Crystal record: SrMgNiPdSi2 (P2/m)

This crystal was modelled from SrMgPt2Si2 (P-3m1) by replacing Pt by Ni, then making a 1 + 1 superlattice of Ni and Pd (11-20) planes (on the ordered crystal's own axes).

Method
The geometry is from r2SCAN (VASP, 450 eV cutoff) under symmetry constraints. Single-point runs followed with the hybrid HSE06 (VASP). Values from the machine-learned potential SevenNet-0 follow a separate relaxation.

Computing times, on virtual CPUs of a shared Intel Xeon server
Method | k-points | One run
r2SCAN (VASP) | 7×4×4 | not given
r2SCAN (GPAW) | 7×4×4 | 7.1 min on 8 CPUs
HLE17 (VASP) | 7×4×4 | not given
LAK (VASP) | 7×4×4 | not given
HSE06 (VASP) | 8×4×4 | not given
SevenNet-0 | n/a | under 1 s on 1 CPU
One run is the wall time to compute the 12-atom cell from scratch, at fixed geometry with those k-points, plus any analysis of its bands, orbitals and charges, which differs between methods. HSE06 (VASP) takes its exact exchange from every second k-point along each axis.

The properties listed below are for a state with no moment on Ni. HSE06 tends to make a metal's bands too wide and its moments too large, so a GGA is often nearer to measurement. The density of states is a broadened average over interpolated bands, and can be 20% or more from the value at the Fermi level itself.

Structure
data_SrMgNiPdSi2
_symmetry_space_group_name_H-M 'P2/m'
_symmetry_Int_Tables_number 10
_cell_length_a 7.265
_cell_length_b 4.186
_cell_length_c 7.278
_cell_angle_alpha 90
_cell_angle_beta 90.21
_cell_angle_gamma 90
loop_
_atom_site_label
_atom_site_fract_x
_atom_site_fract_y
_atom_site_fract_z
Mg1 0 0 0.5
Mg2 0.5 0.5 0.5
Si1 0.6801 0 0.3062
Si2 0.1511 0.5 0.3088
Sr1 0 0 0
Sr2 0.5 0.5 0
Pd1 0.3345 0 0.334
Ni1 0.166 0.5 0.6395

Properties
Property | r2SCAN | HSE06 | SevenNet-0
Formation energy (eV/atom) | −0.601 | n/a | −0.568
Volume per atom (Å³) | 18.45 | n/a | 18.67
Bulk modulus (GPa) | n/a | n/a | 79
Density of states within 0.4 eV of E_F (states/eV per atom) | 0.41 | 0.32 | n/a

It has no band gap in r2SCAN. It has none in HSE06 either.

Stability
At 0 K, SevenNet-0 finds no imaginary vibration in a supercell of 24 atoms.